Tetragonal InSc2AlN4 from first principles

InSc2AlN4 was derived from InGa2AlN4 (P-4m2; itself made from GaAlN2 by substitution) by replacing Ga by Sc.

How was it computed?
Structure relaxed by r2SCAN in the program VASP. Also run on that structure: the hybrid HSEsol (VASP). Relaxed separately: PBEsol (VASP) and the machine-learned potential MACE-MPA-0.

Computing times, on virtual CPUs of a shared Intel Xeon server
Method | k-points | One run
r2SCAN (VASP) | 12×12×4 | 5.6 min on 1 CPU
PBEsol (VASP) | 12×12×4 | 2.3 min on 1 CPU
HSEsol (VASP) | 7×7×3 | 7.3 min on 16 CPUs
MACE-MPA-0 | n/a | under 1 s on 1 CPU
One run is the wall time to compute the 8-atom cell from scratch, at fixed geometry with those k-points, plus any analysis of its bands, orbitals and charges, which differs between methods.

Where are the atoms?
The crystal is tetragonal (P-4m2). Its primitive cell in POSCAR format:
InSc2AlN4
1.0
3.4034 0 0
0 3.4034 0
0 0 9.4463
N Al Sc In
4 1 2 1
Direct
0.5 0 0.1012
0 0.5 0.8988
0.5 0 0.6405
0 0.5 0.3595
0.5 0.5 0
0 0 0.7688
0 0 0.2312
0.5 0.5 0.5

Sc has 4 N at 2.09 to 2.10 Å; Al has 4 N at 1.95 Å; In has 4 N at 2.16 Å.

What is known of its stability?
At 0 K, PBEsol finds no imaginary vibration at the zone centre.

What does the calculation predict?
Band gap (eV): r2SCAN gives 2.18, HSEsol gives 2.82, PBEsol gives 1.75
Formation energy (eV/atom): r2SCAN gives −1.303, PBEsol gives −1.170, MACE-MPA-0 gives −1.115
Volume per atom (Å³): r2SCAN gives 13.68, PBEsol gives 13.52, MACE-MPA-0 gives 13.79
Bulk modulus (GPa): r2SCAN gives 157, PBEsol gives 154, MACE-MPA-0 gives 138
Shear modulus (GPa): r2SCAN gives 53, PBEsol gives 48, MACE-MPA-0 gives 47
Debye temperature from elasticity (K): r2SCAN gives 488, PBEsol gives 463, MACE-MPA-0 gives 458

In r2SCAN the gap is nearly direct; the valence edge is mainly N p; the conduction edge is mainly N s and In s.